Relaxed structures: Pd13Ag3

One point defect at a time was put into Pd13Ag3: Pd vacancy (site 3 of 7); Pd vacancy (site 4 of 7). The perfect cell has 32 atoms. Its lattice was held, and the atoms relaxed.

A neutral Pd vacancy (site 3 of 7) in Pd13Ag3 (Amm2), 32-atom cell, relaxed in r2SCAN:
{"group": "Imm2", "cell": {"a": 7.933, "b": 15.705, "c": 7.868}, "sites": [["Ag", "2a", 0, 0, 0.5009], ["Ag", "2b", 0, 0.5, 0.4996], ["Ag", "4d", 0, 0.1216, 0.2442], ["Ag", "4d", 0, 0.3747, 0.2523], ["Pd", "2b", 0, 0.5, 0.0025], ["Pd", "4c", 0.2405, 0, 0.7575], ["Pd", "4c", 0.2449, 0.5, 0.7485], ["Pd", "4d", 0, 0.1233, 0.7581], ["Pd", "4d", 0, 0.2479, 0.502], ["Pd", "4d", 0, 0.2503, 0.0009], ["Pd", "4d", 0, 0.3746, 0.7498], ["Pd", "8e", 0.2463, 0.2502, 0.7513], ["Pd", "8e", 0.247, 0.1247, 0.0009], ["Pd", "8e", 0.2489, 0.3756, 0.0016]]}

A neutral Pd vacancy (site 3 of 7) in Pd13Ag3 (Amm2), 32-atom cell, relaxed in PBEsol:
{"group": "Imm2", "cell": {"a": 7.847, "b": 15.588, "c": 7.796}, "sites": [["Ag", "2a", 0, 0, 0.4993], ["Ag", "2b", 0, 0.5, 0.5006], ["Ag", "4d", 0, 0.1217, 0.7554], ["Ag", "4d", 0, 0.3748, 0.7479], ["Pd", "2b", 0, 0.5, 0.9978], ["Pd", "4c", 0.2409, 0, 0.2432], ["Pd", "4c", 0.2447, 0.5, 0.2511], ["Pd", "4d", 0, 0.1234, 0.2422], ["Pd", "4d", 0, 0.2483, 0.4979], ["Pd", "4d", 0, 0.2502, 0.9992], ["Pd", "4d", 0, 0.3747, 0.2498], ["Pd", "8e", 0.2464, 0.2503, 0.2487], ["Pd", "8e", 0.247, 0.1247, 0.9991], ["Pd", "8e", 0.2493, 0.3753, 0.9982]]}

A neutral Pd vacancy (site 4 of 7) in Pd13Ag3 (Amm2), 32-atom cell, relaxed in r2SCAN:
31
Lattice="0 0 -7.8676 0 -7.9328 0 -7.8527 -3.9664 -3.9338" pbc="T T T"
Pd -7.842 -9.935 -9.84
Ag -5.896 -7.933 -9.85
Pd -7.842 -5.93 -9.84
Pd -5.891 -3.966 -9.836
Pd -5.897 -9.869 -7.851
Pd -5.897 -5.997 -7.851
Pd -1.953 -5.972 -7.88
Pd -7.849 -3.966 -7.889
Ag -3.927 -3.966 -7.879
Pd -1.953 -1.961 -7.88
Pd -7.82 -7.933 -7.826
Pd -3.959 -7.933 -7.826
Pd -7.824 -9.862 -5.909
Pd -3.951 -9.879 -5.917
Pd -1.965 -7.933 -5.907
Pd -7.824 -6.004 -5.909
Pd -3.951 -5.986 -5.917
Ag -5.901 -3.966 -5.92
Ag -1.941 -3.966 -5.918
Pd -5.9 -9.932 -3.963
Pd -7.812 -7.933 -4
Ag -3.982 -7.933 -3.998
Pd -5.9 -5.934 -3.963
Pd -1.957 -5.932 -3.946
Pd -3.93 -3.966 -3.94
Pd -1.957 -2.001 -3.946
Ag -1.966 -7.933 -1.987
Pd -3.934 -5.934 -1.981
Pd -1.955 -3.966 -1.975
Pd -3.934 -1.999 -1.981
Pd 0 0 -0.004

A neutral Pd vacancy (site 4 of 7) in Pd13Ag3 (Amm2), 32-atom cell, relaxed in PBEsol:
31
Lattice="0 0 -7.7964 0 -7.8465 0 -7.7939 -3.9233 -3.8982" pbc="T T T"
Pd -7.784 -9.826 -9.752
Ag -5.851 -7.847 -9.761
Pd -7.784 -5.867 -9.752
Pd -5.848 -3.923 -9.748
Pd -5.854 -9.764 -7.782
Pd -7.762 -7.847 -7.757
Pd -3.928 -7.847 -7.757
Pd -5.854 -5.929 -7.782
Pd -1.936 -5.905 -7.809
Pd -7.79 -3.923 -7.818
Ag -3.898 -3.923 -7.805
Pd -1.936 -1.941 -7.809
Pd -7.766 -9.756 -5.857
Pd -3.922 -9.769 -5.862
Pd -1.949 -7.847 -5.856
Pd -7.766 -5.938 -5.857
Pd -3.922 -5.924 -5.862
Ag -5.854 -3.923 -5.867
Ag -1.929 -3.923 -5.864
Pd -7.756 -7.847 -3.961
Ag -3.949 -7.847 -3.957
Pd -5.858 -9.823 -3.926
Pd -5.858 -5.87 -3.926
Pd -1.941 -5.868 -3.911
Pd -3.901 -3.923 -3.904
Pd -1.941 -1.978 -3.911
Ag -1.951 -7.847 -1.968
Pd -3.904 -5.868 -1.961
Pd -1.94 -3.923 -1.959
Pd -3.904 -1.978 -1.961
Pd 0.001 0 -0.005
